Relaxed structures: Pt3SSe2Te3

In Pt3SSe2Te3, every Pt atom was replaced by Ge, Mo or Sn. Each began in the structure of Pt3SSe2Te3, and the atoms and the lattice relaxed within its symmetry.

Pt3SSe2Te3 (P3m1), relaxed in LDA (SIESTA):
{"group": "P3m1", "cell": {"a": 3.866, "c": 14.894}, "sites": [["Pt", "1b", "1/3", "2/3", 0.3545], ["Pt", "1b", "1/3", "2/3", 0.65], ["Pt", "1b", "1/3", "2/3", 0.9881], ["S", "1a", 0, 0, 0.5762], ["Se", "1a", 0, 0, 0.902], ["Se", "1c", "2/3", "1/3", 0.4408], ["Te", "1a", 0, 0, 0.2597], ["Te", "1c", "2/3", "1/3", 0.084], ["Te", "1c", "2/3", "1/3", 0.7448]]}

Ge3SSe2Te3 (P3m1), relaxed in rev-vdW-DF2 (VASP):
{"group": "P3m1", "cell": {"a": 3.589, "c": 19.805}, "sites": [["Ge", "1b", "1/3", "2/3", 0.3579], ["Ge", "1b", "1/3", "2/3", 0.643], ["Ge", "1b", "1/3", "2/3", 0.9844], ["S", "1a", 0, 0, 0.5759], ["Se", "1a", 0, 0, 0.9089], ["Se", "1c", "2/3", "1/3", 0.4327], ["Te", "1a", 0, 0, 0.2455], ["Te", "1c", "2/3", "1/3", 0.0953], ["Te", "1c", "2/3", "1/3", 0.7564]]}

Ge3SSe2Te3 (P3m1), relaxed in LDA (SIESTA):
{"group": "P3m1", "cell": {"a": 3.616, "c": 18.568}, "sites": [["Ge", "1b", "1/3", "2/3", 0.3594], ["Ge", "1b", "1/3", "2/3", 0.6435], ["Ge", "1b", "1/3", "2/3", 0.986], ["S", "1a", 0, 0, 0.5712], ["Se", "1a", 0, 0, 0.9048], ["Se", "1c", "2/3", "1/3", 0.4395], ["Te", "1a", 0, 0, 0.2431], ["Te", "1c", "2/3", "1/3", 0.0984], ["Te", "1c", "2/3", "1/3", 0.754]]}

Sn3SSe2Te3 (P3m1), relaxed in rev-vdW-DF2 (VASP):
{"group": "P3m1", "cell": {"a": 3.95, "c": 18.831}, "sites": [["S", "1a", 0, 0, 0.5745], ["Se", "1a", 0, 0, 0.9048], ["Se", "1c", "2/3", "1/3", 0.4365], ["Sn", "1b", "1/3", "2/3", 0.3528], ["Sn", "1b", "1/3", "2/3", 0.6503], ["Sn", "1b", "1/3", "2/3", 0.9896], ["Te", "1a", 0, 0, 0.2515], ["Te", "1c", "2/3", "1/3", 0.0904], ["Te", "1c", "2/3", "1/3", 0.7496]]}

Sn3SSe2Te3 (P3m1), relaxed in LDA (SIESTA) (doubtful: it relaxed to a cell whose proportions differ from the given one's by over 8%):
{"group": "P3m1", "cell": {"a": 4.075, "c": 16.484}, "sites": [["S", "1a", 0, 0, 0.564], ["Se", "1a", 0, 0, 0.8938], ["Se", "1c", "2/3", "1/3", 0.4484], ["Sn", "1b", "1/3", "2/3", 0.3557], ["Sn", "1b", "1/3", "2/3", 0.6483], ["Sn", "1b", "1/3", "2/3", 0.9892], ["Te", "1a", 0, 0, 0.2454], ["Te", "1c", "2/3", "1/3", 0.0996], ["Te", "1c", "2/3", "1/3", 0.7555]]}

Sn3SSe2Te3 (P3m1), held on the lattice of Pt3SSe2Te3, relaxed in r2SCAN+rVV10 (VASP):
{"group": "P3m1", "cell": {"a": 3.869, "c": 15.784}, "sites": [["S", "1a", 0, 0, 0.5641], ["Se", "1a", 0, 0, 0.8925], ["Se", "1c", "2/3", "1/3", 0.4487], ["Sn", "1b", "1/3", "2/3", 0.3556], ["Sn", "1b", "1/3", "2/3", 0.6486], ["Sn", "1b", "1/3", "2/3", 0.9885], ["Te", "1a", 0, 0, 0.243], ["Te", "1c", "2/3", "1/3", 0.1005], ["Te", "1c", "2/3", "1/3", 0.7585]]}

Sn3SSe2Te3 (P3m1), held on the lattice of Pt3SSe2Te3, relaxed in rev-vdW-DF2 (VASP):
{"group": "P3m1", "cell": {"a": 3.912, "c": 15.139}, "sites": [["S", "1a", 0, 0, 0.5598], ["Se", "1a", 0, 0, 0.8873], ["Se", "1c", "2/3", "1/3", 0.4551], ["Sn", "1b", "1/3", "2/3", 0.3589], ["Sn", "1b", "1/3", "2/3", 0.6465], ["Sn", "1b", "1/3", "2/3", 0.9869], ["Te", "1a", 0, 0, 0.2429], ["Te", "1c", "2/3", "1/3", 0.1029], ["Te", "1c", "2/3", "1/3", 0.7597]]}

Sn3SSe2Te3 (P3m1), held on the lattice of Pt3SSe2Te3, relaxed in LDA (SIESTA):
{"group": "P3m1", "cell": {"a": 3.866, "c": 14.887}, "sites": [["S", "1a", 0, 0, 0.5585], ["Se", "1a", 0, 0, 0.8866], ["Se", "1c", "2/3", "1/3", 0.457], ["Sn", "1b", "1/3", "2/3", 0.3594], ["Sn", "1b", "1/3", "2/3", 0.6457], ["Sn", "1b", "1/3", "2/3", 0.9873], ["Te", "1a", 0, 0, 0.2438], ["Te", "1c", "2/3", "1/3", 0.1032], ["Te", "1c", "2/3", "1/3", 0.7585]]}
